Relaxed structures: Sc2Bi3SbTe9

The amount of Zr in Sc2Bi3SbTe9 was varied, by putting it in place of one Bi atom (site 1 of 3) in cells of 45 and 30 atoms. In each cell the atoms and the lattice relaxed.

Sc2Bi3SbTe9 (Cm), relaxed in rVV10:
{"group": "Cm", "cell": {"a": 20.84, "b": 4.347, "c": 14.47, "beta": 128.86}, "sites": [["Bi", "2a", 0.1381, 0, 0.4675], ["Bi", "2a", 0.3015, 0.5, 0.8011], ["Bi", "2a", 0.4667, 0, 0.1322], ["Sb", "2a", 0.3717, 0.5, 0.5347], ["Sc", "2a", 0.0309, 0.5, 0.8709], ["Sc", "2a", 0.1918, 0, 0.1937], ["Te", "2a", 0.009, 0, 0.9967], ["Te", "2a", 0.0483, 0, 0.7494], ["Te", "2a", 0.1158, 0.5, 0.595], ["Te", "2a", 0.1706, 0.5, 0.3204], ["Te", "2a", 0.2064, 0.5, 0.073], ["Te", "2a", 0.2794, 0, 0.931], ["Te", "2a", 0.346, 0, 0.6773], ["Te", "2a", 0.3743, 0, 0.3928], ["Te", "2a", 0.4496, 0.5, 0.2644]]}

Zr substituting for Bi (site 1 of 3) in Sc2Bi3SbTe9 (Cm), 11.1% Zr, spin-polarized, relaxed in r2SCAN+D3(BJ):
45
Lattice="10.4387 6.3921 -0.0094 -10.4387 6.3921 0.0094 1.2934 6.3921 11.0474" pbc="T T T"
Te -0.123 4.281 0.004
Te 10.226 6.392 0.041
Te -0.123 8.504 0.004
Te 3.676 6.392 0.582
Te -6.508 8.513 0.783
Te 3.931 10.663 0.774
Sc -1.775 2.141 1.415
Sc -1.73 6.392 1.414
Sc -1.775 10.644 1.415
Bi 2.301 4.245 2.202
Bi 2.301 8.539 2.202
Bi 2.283 12.784 2.202
Te -3.213 4.276 2.789
Te 7.183 6.392 2.766
Te -3.213 8.509 2.789
Te 0.316 6.392 3.583
Te 10.726 8.529 3.55
Te 0.287 10.647 3.56
Te 4.265 8.534 4.485
Te -6.173 10.642 4.494
Te 4.257 12.784 4.481
Sb -1.521 4.27 5.137
Sb -1.521 8.514 5.137
Sb -1.579 12.784 5.076
Bi 2.667 6.392 5.885
Bi 2.673 10.652 5.898
Bi 2.673 14.917 5.898
Te -2.855 6.392 6.677
Te 7.599 8.53 6.667
Te -2.84 10.646 6.677
Te 0.698 8.511 7.509
Te 11.136 10.665 7.499
Te 0.728 12.784 7.544
Te -5.667 12.784 8.109
Te 4.52 10.82 8.258
Te 4.52 14.749 8.258
Sc -0.906 6.392 8.916
Sc -0.896 10.629 8.908
Sc -0.896 14.939 8.908
Bi 3.228 8.484 9.566
Bi -7.211 10.693 9.576
Zr 2.814 12.784 9.609
Te -2.312 8.533 10.248
Te 8.127 10.644 10.238
Te -2.258 12.784 10.247

Zr substituting for Bi (site 1 of 3) in Sc2Bi3SbTe9 (Cm), 11.1% Zr, spin-polarized, relaxed in rVV10:
45
Lattice="10.4062 6.5109 0.0213 -10.4062 6.5109 -0.0213 1.322 6.5109 11.2359" pbc="T T T"
Te 10.173 6.511 0.073
Te 3.705 6.511 0.557
Te -6.405 8.668 0.762
Te 4.002 10.864 0.783
Sc -1.802 2.179 1.437
Sc -1.734 6.511 1.427
Sc -1.802 10.842 1.437
Bi 2.358 4.322 2.242
Bi -8.066 6.511 2.223
Bi 2.358 8.7 2.242
Te -3.25 4.36 2.802
Te 7.094 6.511 2.808
Te -3.25 8.661 2.802
Te 0.317 6.511 3.636
Te 10.685 8.688 3.63
Te 0.279 10.845 3.609
Te -6.049 10.836 4.542
Te 4.357 8.697 4.563
Te 4.346 13.022 4.561
Sb -1.544 8.668 5.231
Sb -1.616 13.022 5.156
Sb 8.862 10.865 5.253
Bi 2.729 6.511 5.983
Bi 2.728 10.85 5.997
Bi 2.728 15.194 5.997
Te -2.9 6.511 6.823
Te 7.524 8.694 6.841
Te -2.882 10.838 6.82
Te 0.7 8.667 7.643
Te 11.106 10.866 7.664
Te 0.73 13.022 7.679
Te -5.544 13.022 8.219
Te 4.567 11.055 8.428
Te 4.567 14.989 8.428
Sc -0.905 6.511 9.068
Sc -0.899 10.821 9.058
Sc -0.899 15.223 9.058
Bi 3.285 8.632 9.739
Bi -7.121 10.9 9.718
Zr 2.8 13.022 9.788
Te -2.319 8.691 10.416
Te 8.087 10.841 10.437
Te -2.256 13.022 10.417
Te 1.189 10.865 11.233
Te 1.189 15.179 11.233

Zr substituting for Bi (site 1 of 3) in Sc2Bi3SbTe9 (Cm), 16.7% Zr, spin-polarized, relaxed in r2SCAN+D3(BJ):
30
Lattice="0.0037 -8.5208 -0.0003 10.419 -2.1347 -0.0083 1.2912 2.13 11.0351" pbc="T T T"
Te 10.292 -6.374 0
Te 10.283 -2.158 0.003
Te 3.689 -2.127 0.587
Te 3.957 -6.388 0.77
Sc 8.656 -8.519 1.408
Sc 8.694 -4.273 1.396
Bi 2.308 -8.507 2.201
Bi 2.304 -4.27 2.198
Te 7.216 -6.394 2.774
Te 7.179 -2.14 2.762
Te 10.711 -8.52 3.544
Te 10.735 -4.269 3.558
Te 4.272 -4.257 4.486
Te 4.277 -0.001 4.468
Sb 8.908 -6.393 5.128
Sb 8.847 -2.14 5.069
Bi 2.691 -6.389 5.89
Bi 2.686 -2.129 5.892
Te 7.583 -8.531 6.66
Te 7.577 -4.263 6.667
Te 11.125 -6.396 7.495
Te 11.16 -2.136 7.528
Te 4.553 -6.572 8.23
Te 4.553 -1.945 8.239
Sc 9.531 -8.514 8.891
Sc 9.526 -4.28 8.89
Bi 3.268 -4.259 9.546
Zr 2.823 0.002 9.605
Te 8.125 -6.399 10.23
Te 8.146 -2.137 10.223

Zr substituting for Bi (site 1 of 3) in Sc2Bi3SbTe9 (Cm), 16.7% Zr, spin-polarized, relaxed in rVV10:
30
Lattice="0.0006 -8.6642 -0.0015 10.3889 -2.1667 0.0214 1.3203 2.1678 11.2262" pbc="T T T"
Te 10.253 -6.48 0.029
Te 10.242 -2.188 0.028
Te 3.723 -2.162 0.56
Te 4.029 -6.497 0.774
Sc 8.649 -4.341 1.442
Sc 8.595 -8.661 1.458
Bi 2.372 -4.344 2.243
Bi 2.363 -8.648 2.25
Te 7.143 -6.493 2.817
Te 7.096 -2.177 2.799
Te 10.672 -8.656 3.623
Te 10.699 -4.334 3.641
Te 4.374 -0.002 4.544
Te 4.377 -4.329 4.569
Sb 8.783 -2.173 5.178
Sb 8.841 -6.488 5.264
Bi 2.748 -6.494 5.983
Bi 2.743 -2.17 5.984
Te 7.504 -8.671 6.837
Te 7.497 -4.321 6.855
Te 11.094 -6.499 7.653
Te 11.141 -2.165 7.693
Te 4.605 -6.716 8.394
Te 4.604 -1.945 8.404
Sc 9.501 -8.656 9.07
Sc 9.5 -4.342 9.072
Bi 3.322 -4.333 9.723
Zr 2.822 0.003 9.794
Te 8.089 -6.499 10.423
Te 8.112 -2.165 10.424
